Computed properties of Ca6S5 (C2/m)

The starting structure is a calculated one from the Alexandria database (agm005537659).

The geometry is from HSE06 (our DFT code, 420 eV cutoff) under symmetry constraints. Single-point runs followed with GLLB-SC (GPAW). Values from r2SCAN (our DFT code) and the machine-learned potential PET-MAD-S 1.6+D3(BJ) follow a separate relaxation.

Computing times, on virtual CPUs of a shared AMD EPYC server
Method | k-points | One run
HSE06 (our DFT code) | 4×4×4 | 1.9 min on 2 CPUs
r2SCAN (our DFT code) | 4×4×4 | 72 s on 1 CPU
GLLB-SC (GPAW) | 4×4×4 | not given
HISS (our DFT code) | 3×3×3 | 86 s on 1 CPU
PET-MAD-S 1.6+D3(BJ) | n/a | under 1 s on 1 CPU
One run is the wall time to compute the 11-atom cell from scratch, at fixed geometry with those k-points, plus any analysis of its bands, orbitals and charges, which differs between methods. Semilocal runs correct the energies, forces and stresses of HISS (our DFT code) for a coarse k-mesh, and a single run's time leaves them out.

The formation energy's elemental references include the S8 molecule.

Property | Method and value
Band gap (eV) | HSE06 gives 0.93, r2SCAN gives 0.49, GLLB-SC gives 1.77
Formation energy (eV/atom) | HSE06 gives −2.080, r2SCAN gives −2.214, PET-MAD-S 1.6+D3(BJ) gives −2.286
Volume per atom (Å³) | HSE06 gives 25.02, r2SCAN gives 24.97, PET-MAD-S 1.6+D3(BJ) gives 24.45
Bulk modulus (GPa) | PET-MAD-S 1.6+D3(BJ) gives 53
Shear modulus (GPa) | PET-MAD-S 1.6+D3(BJ) gives 37
Debye temperature from elasticity (K) | PET-MAD-S 1.6+D3(BJ) gives 439

In HSE06 the gap is indirect.

At 0 K, PBEsol in our DFT code finds no imaginary vibration at the zone centre.

The crystal is monoclinic (C2/m). Its primitive cell in fractional coordinates:
a, b, c = 6.959, 6.959, 6.96 Å; α, β, γ = 99.6°, 99.6°, 120°
S 0 0 0
S 0.6672 0.3328 0
S 0.3328 0.6672 0
S 0.8334 0.1666 0.5
S 0.1666 0.8334 0.5
Ca 0.2511 0.2511 0.7496
Ca 0.7489 0.7489 0.2504
Ca 0.915 0.583 0.749
Ca 0.085 0.417 0.251
Ca 0.417 0.085 0.251
Ca 0.583 0.915 0.749

Ca has 5 S at 2.84 to 2.85 Å.